Relaxed structures: Mg4MnO5

A uniaxial stress strained Mg4MnO5 along [0001]. Positive strain is tensile. Indices refer to the conventional cell of the ordered crystal (R-3m). On the cubic axes of the simpler crystal in which Mg and Mn aren't told apart, [0001] is of the type <111>. The atoms and the rest of the lattice relaxed, so that the only stress is the imposed one.

Mg4MnO5 (R-3m), -1.6% uniaxial strain along [0001], spin-polarized, relaxed in PBE (VASP):
{"group": "R-3m", "cell": {"a": 3.044, "c": 36.717}, "sites": [["Mg", "6c", 0, 0, 0.0983], ["Mg", "6c", 0, 0, 0.3006], ["Mn", "3b", 0, 0, 0.5], ["O", "3a", 0, 0, 0], ["O", "6c", 0, 0, 0.203], ["O", "6c", 0, 0, 0.3989]]}

Mg4MnO5 (R-3m), -0.8% uniaxial strain along [0001], spin-polarized, relaxed in PBE (VASP):
{"group": "R-3m", "cell": {"a": 3.039, "c": 37.015}, "sites": [["Mg", "6c", 0, 0, 0.0983], ["Mg", "6c", 0, 0, 0.3006], ["Mn", "3b", 0, 0, 0.5], ["O", "3a", 0, 0, 0], ["O", "6c", 0, 0, 0.203], ["O", "6c", 0, 0, 0.3988]]}

Mg4MnO5 (R-3m), +0.8% uniaxial strain along [0001], spin-polarized, relaxed in PBE (VASP):
{"group": "R-3m", "cell": {"a": 3.03, "c": 37.612}, "sites": [["Mg", "6c", 0, 0, 0.1994], ["Mg", "6c", 0, 0, 0.4017], ["Mn", "3a", 0, 0, 0], ["O", "3b", 0, 0, 0.5], ["O", "6c", 0, 0, 0.1012], ["O", "6c", 0, 0, 0.2969]]}

Mg4MnO5 (R-3m), +1.6% uniaxial strain along [0001], spin-polarized, relaxed in PBE (VASP):
{"group": "R-3m", "cell": {"a": 3.026, "c": 37.911}, "sites": [["Mg", "6c", 0, 0, 0.0982], ["Mg", "6c", 0, 0, 0.3006], ["Mn", "3b", 0, 0, 0.5], ["O", "3a", 0, 0, 0], ["O", "6c", 0, 0, 0.2031], ["O", "6c", 0, 0, 0.3988]]}

Mg4MnO5 (R-3m), +1.6% uniaxial strain along [0001], other dimensions held, spin-polarized, relaxed in PBE (VASP):
{"group": "R-3m", "cell": {"a": 3.034, "c": 37.911}, "sites": [["Mg", "6c", 0, 0, 0.0983], ["Mg", "6c", 0, 0, 0.3006], ["Mn", "3b", 0, 0, 0.5], ["O", "3a", 0, 0, 0], ["O", "6c", 0, 0, 0.2031], ["O", "6c", 0, 0, 0.3988]]}
